Relaxed structures from a DFT study of Sc on Ti's site in TiO2 (I41/amd)

They can include metastable forms and reference structures, such as a clean host or a free molecule. Learned potentials proposed many of the starting structures, and made any amorphous part.

A periodic cell (O96ScTi47, charge +3), relaxed in r2SCAN:
144
Lattice="0 -7.5551 9.58 0 7.5551 9.58 -11.3326 -7.5551 0" pbc="T T T"
O -10.63 -6.649 0.828
O -3.722 -2.822 0.797
Ti -7.354 -4.616 1.147
O -9.457 -6.079 1.444
O -5.639 -4.768 1.537
O -1.845 -0.801 1.601
O -7.713 -4.719 3.005
O -11.319 -8.462 3.224
O -3.816 -4.703 3.173
O -3.769 -0.954 3.171
Ti -5.671 -4.719 3.608
Ti -1.888 -0.925 3.601
Ti -9.439 -8.531 3.662
Ti -9.466 -4.745 3.862
O -5.717 -6.589 3.988
O -5.73 -2.844 3.973
O -1.883 -2.826 3.982
O -1.871 0.959 4.009
O -9.387 -6.648 4.116
O -5.729 -4.712 5.547
O -1.906 -4.724 5.564
O -5.636 -0.954 5.56
O -1.906 -0.941 5.581
O -1.872 2.842 5.59
O -9.455 -8.545 5.653
O -9.459 -4.713 5.707
Ti -9.463 -10.435 6.007
Ti -5.691 -6.611 5.988
Ti -9.448 -2.76 6.046
Ti -5.662 -2.817 5.984
Ti -1.908 -2.83 5.973
Ti -5.599 0.939 5.953
Ti -1.875 0.947 5.989
Ti -9.448 -6.695 6.062
O -7.562 -6.626 6.419
O -3.811 -6.578 6.374
O -3.793 -2.861 6.388
O -7.559 -2.791 6.429
O -0.015 -2.847 6.376
O -0.001 0.937 6.408
O -3.763 0.953 6.383
O -0.003 4.773 6.426
O -1.911 -6.637 7.939
O -9.45 -10.446 7.979
O -9.443 -6.626 8.025
O -5.672 -6.59 7.973
O -5.671 -2.814 7.973
O -1.903 -2.821 7.97
O -9.445 -2.719 8.029
O -5.662 0.941 7.955
O -1.897 0.974 7.978
O -1.895 4.746 7.975
Ti -7.563 0.932 8.217
Ti -7.564 -10.375 8.336
Ti -0.02 -2.8 8.348
Ti -7.547 -6.605 8.383
Ti -3.784 -6.604 8.383
Ti -7.539 -2.818 8.383
Ti -3.78 -2.827 8.39
Ti -3.777 0.948 8.385
Ti -0.019 0.971 8.377
Ti -0.029 4.767 8.384
O -0.062 -4.783 8.687
O -0.029 -0.926 8.745
O -7.543 -8.52 8.793
O -3.787 -8.491 8.785
O -11.317 -4.683 8.785
O -7.575 -4.701 8.79
O -3.769 -4.715 8.8
O -3.785 -0.938 8.787
O -3.778 2.844 8.787
O -7.511 -0.86 8.901
O -0.072 6.693 8.898
O -11.209 -10.331 10.309
O -7.688 -10.41 10.383
O -7.538 -6.617 10.373
O -3.836 -6.608 10.362
O -7.477 -2.858 10.392
O -3.821 -2.826 10.379
O -3.747 0.954 10.364
O 0 0.951 10.358
O -0.062 4.7 10.397
O -8.169 1 10.489
Sc -0.111 -4.664 10.741
Ti -3.676 2.84 10.748
Ti -7.556 -8.479 10.785
Ti -3.759 -8.483 10.772
Ti -11.305 -4.766 10.775
Ti -7.551 -4.763 10.788
Ti -3.823 -4.723 10.776
Ti -11.301 -1.089 10.835
Ti -7.579 -1.091 10.847
Ti -3.791 -0.934 10.77
Ti -0.003 -0.937 10.76
O -5.666 -8.552 11.165
O -9.442 -8.461 11.178
O -1.964 -4.812 11.226
O -9.439 -4.697 11.174
O -5.678 -4.741 11.208
O -1.893 -0.964 11.164
O -5.708 -0.8 11.181
O -1.872 2.815 11.188
O -9.435 -1.196 11.268
O -0.001 -0.964 12.749
O -11.179 -12.284 12.762
O -7.553 -8.493 12.754
O -7.567 -4.727 12.768
O -3.789 -4.689 12.81
O -3.79 -0.967 12.753
O -7.559 -0.948 12.806
O -0.004 2.824 12.762
Ti -9.448 -8.521 13.149
Ti -5.663 -8.502 13.149
Ti -9.455 -4.721 13.165
Ti -5.687 -4.709 13.194
Ti -1.935 -4.72 13.19
Ti -1.889 -0.955 13.152
Ti -5.661 -0.931 13.182
Ti -1.893 2.839 13.186
O -9.443 -6.62 13.539
O -9.399 -10.386 13.633
O -5.657 -6.614 13.566
O -9.449 -2.852 13.611
O -5.691 -2.821 13.583
O -1.845 -2.844 13.567
O -1.916 0.94 13.551
O -1.927 -0.949 15.138
O -9.46 -8.489 15.152
O -9.443 -4.745 15.153
O -5.671 -4.721 15.165
O -5.662 -0.931 15.162
Ti -9.443 -6.616 15.49
Ti -1.966 0.934 15.526
Ti -5.656 -2.829 15.566
Ti -1.897 -2.829 15.566
O -7.537 -6.642 15.92
O -0.021 0.931 15.898
O -7.557 -2.847 15.983
O -3.781 -2.834 15.974
O -9.441 -6.637 17.458
O -5.672 -2.838 17.566
Ti -11.329 -6.583 17.771
Ti -3.784 -2.817 17.964
O -7.504 -4.786 18.381

A periodic cell (O96ScTi47, charge +2, atomic moments summing to 0.9 μB), relaxed in r2SCAN:
144
Lattice="0 -7.5551 9.58 0 7.5551 9.58 -11.3326 -7.5551 0" pbc="T T T"
O -3.698 -2.824 0.796
O -10.875 -6.626 0.941
Ti -7.337 -4.733 1.138
O -9.818 -5.968 1.464
O -5.614 -4.673 1.567
O -1.854 -0.819 1.599
O -7.763 -4.741 2.973
O -11.315 -8.506 3.213
O -3.8 -4.72 3.191
O -3.771 -0.953 3.175
Ti -9.409 -8.522 3.612
Ti -5.644 -4.722 3.603
Ti -1.886 -0.926 3.593
Ti -9.499 -4.738 3.84
O -5.728 -6.596 3.974
O -5.738 -2.851 3.977
O -1.893 -2.827 3.978
O -1.863 0.957 4.008
O -9.436 -6.638 4.088
O -5.716 -4.721 5.544
O -9.434 -8.532 5.619
O -1.896 -4.721 5.57
O -5.647 -0.962 5.566
O -1.913 -0.94 5.576
O -1.89 2.841 5.599
O -9.459 -4.715 5.684
Ti -9.445 -10.42 5.991
Ti -9.436 -6.697 6.047
Ti -5.698 -6.619 5.98
Ti -9.442 -2.763 6.036
Ti -5.679 -2.826 5.987
Ti -1.913 -2.827 5.971
Ti -5.636 0.932 5.967
Ti -1.891 0.945 5.992
O -7.564 -6.625 6.41
O -3.81 -6.58 6.372
O -3.796 -2.863 6.381
O -7.566 -2.822 6.413
O -0.013 -2.825 6.353
O -3.777 0.941 6.388
O -0.005 0.94 6.396
O -0.009 4.768 6.419
O -9.456 -10.392 7.955
O -9.444 -6.628 8.012
O -5.676 -6.601 7.963
O -1.918 -6.636 7.95
O -9.457 -2.766 8.014
O -5.67 -2.843 7.97
O -1.903 -2.825 7.957
O -5.663 0.939 7.965
O -1.904 0.98 7.974
O -1.897 4.757 7.98
Ti -0.012 -2.775 8.316
Ti -7.573 -10.396 8.369
Ti -7.551 -6.62 8.406
Ti -3.8 -6.609 8.384
Ti -7.551 -2.842 8.395
Ti -3.785 -2.837 8.38
Ti -7.54 0.917 8.359
Ti -3.783 0.94 8.385
Ti -0.016 0.978 8.353
Ti -0.023 4.766 8.373
O -0.047 -4.754 8.684
O -0.046 -0.904 8.729
O -7.542 -8.52 8.799
O -3.797 -8.496 8.786
O -11.331 -4.682 8.78
O -7.575 -4.729 8.791
O -3.773 -4.724 8.796
O -7.539 -0.953 8.797
O -3.778 -0.946 8.787
O -3.776 2.839 8.795
O -0.047 6.698 8.904
O -11.196 -10.281 10.282
O 0 0.958 10.348
O -7.708 -10.433 10.374
O -7.527 -6.624 10.377
O -3.85 -6.615 10.362
O -7.517 -2.849 10.374
O -3.773 -2.839 10.368
O -7.535 0.938 10.357
O -3.777 0.946 10.372
O -0.033 4.684 10.393
Sc -0.139 -4.58 10.742
Ti -3.677 2.835 10.748
Ti -11.326 -8.466 10.762
Ti -7.563 -8.521 10.776
Ti -3.768 -8.49 10.775
Ti -11.299 -4.772 10.775
Ti -7.55 -4.736 10.776
Ti -3.829 -4.725 10.778
Ti -11.305 -1.117 10.839
Ti -7.535 -0.971 10.784
Ti -3.771 -0.949 10.772
O -5.669 -8.574 11.17
O -9.443 -8.437 11.192
O -1.988 -4.823 11.242
O -9.44 -4.722 11.182
O -5.681 -4.723 11.208
O -9.415 -1.075 11.214
O -5.658 -0.953 11.186
O -1.88 -0.958 11.174
O -1.869 2.806 11.192
O -11.246 -12.205 12.799
O -11.329 -8.509 12.754
O -7.556 -8.498 12.761
O -11.331 -4.726 12.765
O -7.567 -4.73 12.769
O -3.803 -4.696 12.817
O -7.544 -0.925 12.775
O -3.773 -0.939 12.763
Ti -9.443 -8.502 13.166
Ti -5.672 -8.509 13.154
Ti -9.442 -4.725 13.173
Ti -5.69 -4.719 13.199
Ti -1.94 -4.719 13.201
Ti -5.652 -0.949 13.174
Ti -1.881 -0.95 13.165
Ti -1.875 2.837 13.19
O -9.408 -10.373 13.629
O -9.435 -6.612 13.577
O -5.67 -6.622 13.571
O -9.428 -2.842 13.586
O -5.694 -2.827 13.59
O -1.878 -2.833 13.58
O -1.899 0.943 13.566
O -9.455 -8.48 15.173
O -9.441 -4.731 15.163
O -5.671 -4.727 15.17
O -5.655 -0.936 15.16
O -1.916 -0.942 15.153
Ti -9.385 -6.607 15.547
Ti -1.963 0.938 15.541
Ti -5.671 -2.835 15.573
Ti -1.905 -2.827 15.573
O -0.01 0.946 15.92
O -7.536 -6.634 15.951
O -7.554 -2.841 15.976
O -3.786 -2.835 15.98
O -9.434 -6.635 17.531
O -5.675 -2.839 17.571
Ti -0.007 0.994 17.769
Ti -3.791 -2.819 17.967
O -7.554 -4.739 18.337

A periodic cell (O48ScTi23, charge +3), relaxed in HSE06:
72
Lattice="0 0 9.58 -7.5551 7.5551 0 -9.4438 -1.8888 4.79" pbc="T T T"
Ti -3.836 2.788 1.206
Ti -7.489 6.488 1.229
O -9.389 6.784 1.574
O -5.69 2.881 1.654
O -11.298 6.646 3.131
O -7.582 2.815 3.192
O -3.815 2.844 3.231
O -7.529 6.658 3.185
Ti -5.662 -0.93 3.45
Ti -9.474 2.922 3.572
Ti -5.715 2.864 3.586
Ti -9.417 6.662 3.574
O -9.501 0.911 3.914
O -9.437 4.79 3.946
O -5.617 0.898 4.034
O -1.841 1.007 4.005
O -5.688 4.698 4.067
O -13.17 4.827 4.117
O -9.416 2.955 5.511
O -9.431 6.659 5.533
O -8.724 -0.934 5.626
O -13.158 2.807 5.585
O -5.801 2.821 5.619
O -6.327 -0.86 5.706
Ti -1.83 0.98 5.931
Sc -9.593 1.053 5.952
Ti -5.468 1.07 5.954
Ti -13.23 4.556 6.029
Ti -5.696 4.739 6.048
Ti -9.467 4.794 5.973
O -7.569 -0.379 6.21
O -3.754 0.917 6.337
O -7.571 4.79 6.446
O -11.363 4.857 6.391
O -11.44 0.86 6.458
O -15.089 4.481 6.468
O -5.851 0.983 7.777
O -9.293 0.993 7.948
O -1.928 0.966 7.949
O -9.464 4.751 7.95
O -13.221 4.705 7.994
O -5.68 4.812 8.008
Ti -11.414 0.993 8.397
Ti -3.742 0.959 8.378
Ti -15.098 4.686 8.409
Ti -11.342 4.764 8.378
Ti -7.597 4.778 8.38
Ti -7.594 0.968 8.602
O -11.323 2.858 8.795
O -7.531 2.894 8.849
O -3.836 2.857 8.784
O -11.359 6.654 8.772
O -7.501 -0.975 8.864
O -7.618 6.708 8.895
O -3.852 0.96 10.309
O -11.355 0.976 10.373
O -7.565 0.958 10.43
O -15.117 4.693 10.403
O -7.617 4.733 10.406
O -11.298 4.762 10.352
Ti -7.499 -1.025 10.748
Ti -11.337 2.857 10.771
Ti -7.592 2.856 10.805
Ti -11.227 6.609 10.761
O -5.639 -0.955 11.173
O -9.434 -0.931 11.166
O -13.241 2.836 11.217
O -9.461 2.866 11.183
O -7.536 -0.958 12.698
O -11.352 2.884 12.754
Ti -9.399 -0.872 13.029
Ti -13.223 2.846 13.154

A periodic cell (O48ScTi23, charge +2, net moment 1 μB), relaxed in HSE06:
72
Lattice="0 0 9.58 -7.5551 7.5551 0 -9.4438 -1.8888 4.79" pbc="T T T"
Ti -3.86 2.851 1.195
Ti -7.504 6.438 1.241
O -5.697 2.852 1.647
O -9.399 6.738 1.585
O -11.312 6.67 3.143
O -7.586 2.852 3.176
O -7.527 6.623 3.189
O -3.835 2.847 3.256
Ti -9.461 2.934 3.546
Ti -5.629 -0.95 3.596
Ti -5.721 2.838 3.621
Ti -9.42 6.66 3.558
O -9.459 0.912 3.927
O -9.47 4.805 3.933
O -5.703 0.941 3.996
O -1.839 1.002 4.012
O -13.193 4.72 4.007
O -5.683 4.72 4.048
O -5.588 -0.948 5.547
O -9.342 2.997 5.485
O -9.448 6.67 5.54
O -13.202 2.826 5.561
O -5.796 2.803 5.595
O -9.09 -0.916 5.814
Ti -5.436 0.93 5.941
Ti -1.826 0.99 5.927
Sc -9.628 1.148 5.966
Ti -13.192 4.707 5.983
Ti -5.675 4.682 6.014
Ti -9.443 4.814 5.982
O -8.015 -0.294 6.194
O -3.725 1.002 6.388
O -15.072 4.64 6.423
O -11.314 4.725 6.404
O -7.557 4.814 6.443
O -11.476 0.906 6.477
O -5.95 0.935 7.699
O -9.365 1.044 7.996
O -1.904 0.954 7.984
O -13.204 4.726 7.965
O -9.441 4.786 7.965
O -5.678 4.762 7.986
Ti -11.435 0.997 8.406
Ti -3.697 0.963 8.407
Ti -15.076 4.701 8.39
Ti -11.331 4.752 8.382
Ti -7.565 4.76 8.369
Ti -7.646 0.952 8.592
O -3.866 2.829 8.792
O -11.342 2.865 8.802
O -7.54 2.876 8.834
O -11.382 6.648 8.77
O -7.537 -0.97 8.865
O -7.566 6.71 8.919
O -3.82 0.96 10.323
O -7.571 0.946 10.426
O -11.331 0.976 10.377
O -15.077 4.693 10.398
O -7.57 4.704 10.399
O -11.303 4.76 10.361
Ti -7.434 -1.059 10.782
Ti -7.575 2.824 10.805
Ti -11.347 2.865 10.779
Ti -11.281 6.629 10.765
O -9.426 -0.931 11.179
O -5.634 -0.943 11.177
O -13.235 2.807 11.192
O -9.457 2.878 11.172
O -7.524 -0.99 12.757
O -11.345 2.833 12.753
Ti -9.397 -0.866 13.014
Ti -13.235 2.846 13.166

A periodic cell (O48ScTi23, charge +1), relaxed in HSE06:
72
Lattice="0 0 9.58 -7.5551 7.5551 0 -9.4438 -1.8888 4.79" pbc="T T T"
Ti -3.853 2.825 1.213
Ti -7.448 6.528 1.236
O -5.717 2.847 1.633
O -9.379 6.787 1.585
O -11.304 6.632 3.128
O -7.596 2.827 3.154
O -3.864 2.837 3.238
O -7.514 6.633 3.188
Ti -5.618 -0.991 3.562
Ti -5.725 2.8 3.626
Ti -9.457 2.922 3.55
Ti -9.409 6.672 3.559
O -9.547 0.961 3.895
O -9.451 4.807 3.945
O -5.692 0.901 3.997
O -1.885 0.984 4.029
O -13.233 4.699 3.995
O -5.69 4.693 4.056
O -5.533 -1.011 5.532
O -9.346 2.982 5.487
O -13.181 2.805 5.559
O -5.84 2.768 5.598
O -9.456 6.66 5.55
O -8.721 -0.744 5.717
Ti -5.588 0.835 5.947
Ti -1.884 0.97 6.01
Sc -9.597 1.097 5.988
Ti -5.697 4.65 6.013
Ti -13.172 4.67 5.987
Ti -9.438 4.797 5.97
O -7.754 0.217 6.27
O -3.817 0.952 6.369
O -15.044 4.587 6.442
O -11.305 4.68 6.415
O -7.564 4.817 6.445
O -11.482 0.849 6.487
O -5.84 0.958 7.82
O -1.942 0.96 7.95
O -13.2 4.733 7.978
O -5.698 4.748 7.996
O -9.437 4.789 7.979
O -9.464 1.046 8.083
Ti -11.419 0.96 8.425
Ti -3.816 0.964 8.362
Ti -15.064 4.673 8.412
Ti -11.32 4.74 8.399
Ti -7.575 4.759 8.4
Ti -7.679 0.883 8.498
O -7.555 -0.985 8.841
O -3.845 2.824 8.786
O -11.38 2.856 8.815
O -7.573 2.885 8.812
O -11.361 6.642 8.769
O -7.568 6.782 8.944
O -3.873 0.953 10.32
O -7.572 0.932 10.352
O -11.369 0.959 10.401
O -15.082 4.686 10.389
O -11.291 4.757 10.362
O -7.567 4.758 10.396
Ti -7.461 -1.042 10.777
Ti -7.58 2.823 10.755
Ti -11.35 2.851 10.779
Ti -11.262 6.641 10.753
O -5.632 -0.972 11.165
O -9.434 -0.93 11.203
O -13.258 2.79 11.193
O -9.46 2.868 11.153
O -7.516 -0.947 12.715
O -11.356 2.878 12.739
Ti -9.382 -0.821 13.056
Ti -13.24 2.821 13.155

A periodic cell (O48ScTi23, charge -1), relaxed in HSE06:
72
Lattice="0 0 9.58 -7.5551 7.5551 0 -9.4438 -1.8888 4.79" pbc="T T T"
Ti -3.792 2.835 1.227
Ti -7.552 6.598 1.169
O -5.68 2.838 1.629
O -9.447 6.604 1.605
O -7.564 2.849 3.169
O -3.821 2.831 3.222
O -11.334 6.626 3.171
O -7.548 6.637 3.158
Ti -5.666 -0.939 3.595
Ti -9.447 2.821 3.58
Ti -5.675 2.827 3.608
Ti -9.438 6.616 3.579
O -9.437 0.943 3.879
O -5.689 0.938 4.025
O -1.905 0.955 4.014
O -13.216 4.72 4.013
O -5.683 4.725 4.014
O -9.436 4.767 3.964
O -9.447 -1.031 5.497
O -9.461 2.92 5.497
O -5.659 -0.946 5.573
O -13.24 2.838 5.573
O -5.662 2.835 5.58
O -9.45 6.625 5.556
Sc -9.444 0.944 5.986
Ti -5.654 0.941 6.019
Ti -1.882 0.952 5.987
Ti -13.221 4.722 5.987
Ti -9.446 4.734 5.956
Ti -5.664 4.725 5.986
O -3.765 0.95 6.42
O -15.108 4.714 6.403
O -11.338 4.744 6.404
O -7.555 4.734 6.394
O -7.47 0.948 6.48
O -11.42 0.953 6.481
O -9.446 4.686 7.948
O -5.617 0.934 8.009
O -1.874 0.919 7.957
O -13.219 4.715 7.962
O -5.66 4.693 7.96
O -9.441 0.938 8.097
Ti -11.329 0.942 8.396
Ti -7.57 0.943 8.396
Ti -3.773 0.947 8.397
Ti -15.114 4.722 8.381
Ti -11.327 4.721 8.381
Ti -7.56 4.712 8.369
O -7.524 -0.955 8.808
O -11.351 2.84 8.809
O -7.528 2.82 8.806
O -3.743 2.836 8.817
O -11.303 6.604 8.804
O -7.545 6.563 8.753
O -7.559 4.71 10.346
O -7.542 0.939 10.394
O -3.79 0.945 10.371
O -11.355 0.952 10.394
O -15.106 4.718 10.358
O -11.347 4.728 10.358
Ti -7.554 -0.944 10.778
Ti -11.334 2.833 10.776
Ti -7.561 2.827 10.777
Ti -11.334 6.609 10.776
O -9.438 -0.958 11.162
O -5.662 -0.947 11.198
O -13.227 2.846 11.197
O -9.452 2.855 11.164
O -7.544 -0.974 12.746
O -11.34 2.853 12.747
Ti -9.444 -0.941 13.16
Ti -13.221 2.829 13.175

A periodic cell (O48ScTi23, net moment 1 μB), relaxed in HSE06:
72
Lattice="0 0 9.58 -7.5551 7.5551 0 -9.4438 -1.8888 4.79" pbc="T T T"
Ti -3.801 2.839 1.235
Ti -7.55 6.587 1.201
O -5.693 2.843 1.65
O -9.446 6.624 1.611
O -7.595 2.765 3.194
O -3.824 2.838 3.227
O -11.335 6.638 3.177
O -7.552 6.656 3.161
Ti -9.455 3.02 3.547
Ti -5.657 -0.937 3.605
Ti -5.67 2.812 3.624
Ti -9.446 6.697 3.579
O -9.444 0.943 3.75
O -5.67 0.935 4.037
O -1.907 0.979 4.024
O -13.216 4.721 4.012
O -5.713 4.715 4.015
O -9.43 4.811 3.952
O -9.431 -1.035 5.459
O -9.462 2.923 5.461
O -5.659 -0.95 5.581
O -13.243 2.839 5.58
O -5.647 2.829 5.59
O -9.458 6.63 5.56
Sc -9.444 0.943 5.999
Ti -5.643 0.937 6.027
Ti -1.88 0.967 5.999
Ti -13.221 4.721 5.992
Ti -9.448 4.745 5.989
Ti -5.661 4.721 5.99
O -3.751 0.939 6.437
O -15.108 4.711 6.411
O -11.336 4.743 6.41
O -7.554 4.716 6.4
O -7.474 0.944 6.472
O -11.416 0.958 6.472
O -9.445 4.665 7.949
O -5.618 0.927 8.015
O -1.847 1.003 7.983
O -13.22 4.716 7.972
O -5.662 4.683 7.967
O -9.443 0.938 8.072
Ti -7.566 0.912 8.391
Ti -11.335 0.977 8.391
Ti -3.78 0.964 8.411
Ti -7.554 4.635 8.368
Ti -15.108 4.705 8.387
Ti -11.335 4.741 8.387
O -7.56 6.518 8.741
O -7.523 -0.959 8.813
O -11.351 2.846 8.813
O -7.526 2.796 8.815
O -3.763 2.841 8.827
O -11.273 6.615 8.805
O -7.548 4.703 10.349
O -7.57 0.93 10.396
O -3.806 0.948 10.38
O -11.329 0.96 10.395
O -15.09 4.707 10.361
O -11.364 4.737 10.36
Ti -7.546 -0.946 10.775
Ti -11.339 2.835 10.776
Ti -7.563 2.81 10.79
Ti -11.336 6.611 10.781
O -9.434 -1.033 11.15
O -5.669 -0.953 11.211
O -13.22 2.85 11.212
O -9.454 2.928 11.152
O -7.562 -0.924 12.768
O -11.324 2.805 12.768
Ti -9.435 -1.136 13.125
Ti -13.232 2.827 13.186

A periodic cell (O48ScTi23, charge +3), relaxed in DD-RSH-CAM:
72
Lattice="0 0 9.58 -7.5551 7.5551 0 -9.4438 -1.8888 4.79" pbc="T T T"
Ti -3.841 2.791 1.205
Ti -7.485 6.482 1.235
O -9.387 6.75 1.587
O -5.693 2.855 1.66
O -11.302 6.648 3.12
O -7.579 2.822 3.184
O -3.821 2.847 3.225
O -7.532 6.659 3.179
Ti -5.661 -0.928 3.448
Ti -9.469 2.921 3.57
Ti -5.712 2.869 3.586
Ti -9.418 6.656 3.573
O -9.497 0.905 3.918
O -5.613 0.895 4.046
O -1.851 1.003 4.016
O -9.442 4.791 3.959
O -5.692 4.702 4.073
O -13.169 4.839 4.137
O -9.42 2.958 5.497
O -9.434 6.661 5.528
O -8.722 -0.933 5.619
O -13.188 2.808 5.571
O -5.772 2.826 5.6
O -6.345 -0.843 5.703
Ti -1.833 0.978 5.934
Sc -9.608 1.056 5.947
Ti -5.458 1.078 5.951
Ti -13.24 4.553 6.036
Ti -5.695 4.75 6.047
Ti -9.466 4.795 5.973
O -7.578 -0.379 6.194
O -3.753 0.917 6.365
O -11.367 4.834 6.403
O -11.453 0.885 6.477
O -15.09 4.498 6.482
O -7.57 4.78 6.455
O -5.866 0.989 7.753
O -9.289 0.987 7.934
O -1.915 0.964 7.942
O -9.461 4.76 7.941
O -13.22 4.707 7.987
O -5.678 4.807 7.996
Ti -11.421 0.989 8.405
Ti -3.713 0.955 8.391
Ti -15.099 4.687 8.411
Ti -11.34 4.76 8.379
Ti -7.595 4.768 8.38
Ti -7.598 0.964 8.584
O -11.327 2.855 8.807
O -3.831 2.854 8.793
O -11.361 6.652 8.782
O -7.507 -0.97 8.868
O -7.545 2.887 8.859
O -7.61 6.709 8.91
O -3.827 0.96 10.308
O -11.302 4.763 10.343
O -11.353 0.976 10.366
O -7.568 0.957 10.409
O -15.111 4.698 10.394
O -7.591 4.732 10.394
Ti -7.504 -1.018 10.745
Ti -11.337 2.859 10.771
Ti -7.594 2.858 10.806
Ti -11.233 6.611 10.761
O -5.643 -0.951 11.18
O -9.433 -0.936 11.174
O -13.239 2.841 11.227
O -9.461 2.872 11.192
O -7.532 -0.952 12.685
O -11.351 2.884 12.746
Ti -9.388 -0.875 13.031
Ti -13.22 2.839 13.152

A periodic cell (O48ScTi23, charge +2, net moment 1 μB), relaxed in DD-RSH-CAM:
72
Lattice="0 0 9.58 -7.5551 7.5551 0 -9.4438 -1.8888 4.79" pbc="T T T"
Ti -3.873 2.856 1.192
Ti -7.507 6.421 1.239
O -5.695 2.836 1.65
O -9.392 6.675 1.608
O -11.305 6.657 3.141
O -7.583 2.87 3.178
O -7.529 6.599 3.19
O -3.849 2.851 3.261
Ti -5.598 -0.945 3.596
Ti -9.456 2.938 3.552
Ti -5.719 2.86 3.627
Ti -9.408 6.636 3.563
O -9.435 0.905 3.927
O -9.472 4.803 3.947
O -5.691 0.943 4.006
O -1.868 1 4.038
O -13.203 4.723 4.014
O -5.682 4.734 4.047
O -5.546 -0.947 5.525
O -9.364 2.999 5.479
O -9.437 6.662 5.544
O -13.236 2.838 5.553
O -5.687 2.826 5.563
O -9.24 -0.932 5.826
Ti -5.412 0.941 5.916
Ti -1.819 0.983 5.916
Sc -9.667 1.145 5.951
Ti -13.191 4.714 5.986
Ti -5.653 4.707 6.01
Ti -9.438 4.806 5.995
O -8.112 -0.352 6.052
O -15.078 4.666 6.436
O -11.316 4.716 6.419
O -7.544 4.786 6.447
O -11.508 0.981 6.496
O -3.706 0.984 6.501
O -6.247 0.952 7.487
O -1.815 0.934 8.036
O -9.421 1.035 7.976
O -5.67 4.723 7.976
O -13.205 4.754 7.958
O -9.436 4.785 7.956
Ti -11.469 1.016 8.412
Ti -15.085 4.711 8.39
Ti -11.335 4.756 8.38
Ti -7.554 4.754 8.371
Ti -3.52 0.958 8.458
Ti -7.729 0.97 8.579
O -3.826 2.815 8.818
O -11.361 2.868 8.822
O -11.357 6.659 8.791
O -7.578 -0.965 8.868
O -7.587 2.875 8.861
O -7.517 6.684 8.915
O -11.306 4.758 10.346
O -7.563 0.948 10.423
O -11.344 0.975 10.382
O -3.743 0.956 10.362
O -15.056 4.704 10.386
O -7.546 4.692 10.392
Ti -7.424 -1.03 10.757
Ti -7.57 2.818 10.812
Ti -11.341 2.868 10.791
Ti -11.288 6.619 10.773
O -9.416 -0.935 11.186
O -5.619 -0.934 11.172
O -13.225 2.84 11.216
O -9.457 2.878 11.189
O -7.493 -0.979 12.732
O -11.34 2.839 12.754
Ti -9.326 -0.873 13.013
Ti -13.23 2.858 13.177

A periodic cell (O48ScTi23, charge +1), relaxed in DD-RSH-CAM:
72
Lattice="0 0 9.58 -7.5551 7.5551 0 -9.4438 -1.8888 4.79" pbc="T T T"
Ti -3.854 2.827 1.213
Ti -7.448 6.515 1.239
O -5.716 2.832 1.637
O -9.382 6.753 1.602
O -11.305 6.635 3.122
O -7.598 2.835 3.151
O -3.868 2.835 3.227
O -7.515 6.631 3.18
Ti -5.615 -0.982 3.567
Ti -5.722 2.8 3.623
Ti -9.459 2.92 3.552
Ti -9.41 6.669 3.561
O -9.534 0.963 3.903
O -5.689 0.903 4.003
O -1.893 0.986 4.032
O -13.224 4.702 4.004
O -9.449 4.811 3.957
O -5.692 4.693 4.062
O -5.546 -1.01 5.525
O -13.199 2.81 5.549
O -9.38 2.989 5.477
O -9.443 6.659 5.546
O -5.808 2.771 5.581
O -8.726 -0.728 5.72
Ti -5.575 0.834 5.944
Ti -1.877 0.967 6.001
Sc -9.604 1.105 5.988
Ti -13.172 4.67 5.987
Ti -5.694 4.656 6.009
Ti -9.44 4.798 5.972
O -7.771 0.225 6.265
O -3.806 0.938 6.381
O -15.046 4.6 6.449
O -11.31 4.699 6.426
O -11.489 0.882 6.498
O -7.564 4.788 6.452
O -5.844 0.962 7.802
O -1.938 0.969 7.939
O -13.202 4.723 7.969
O -5.697 4.748 7.981
O -9.437 4.786 7.971
O -9.465 1.034 8.074
Ti -11.417 0.961 8.424
Ti -3.799 0.964 8.367
Ti -15.072 4.67 8.407
Ti -11.326 4.739 8.398
Ti -7.575 4.741 8.397
Ti -7.677 0.871 8.491
O -7.556 -0.991 8.847
O -3.842 2.825 8.794
O -11.377 2.854 8.826
O -7.581 2.88 8.823
O -11.361 6.641 8.784
O -7.572 6.786 8.962
O -7.572 0.932 10.34
O -3.844 0.952 10.313
O -11.373 0.96 10.39
O -15.087 4.688 10.38
O -7.552 4.747 10.385
O -11.302 4.758 10.351
Ti -7.467 -1.035 10.777
Ti -7.577 2.817 10.763
Ti -11.352 2.853 10.778
Ti -11.269 6.638 10.756
O -5.635 -0.968 11.173
O -9.433 -0.929 11.214
O -13.258 2.801 11.205
O -9.461 2.872 11.165
O -7.51 -0.946 12.708
O -11.354 2.875 12.728
Ti -9.371 -0.823 13.063
Ti -13.239 2.827 13.156
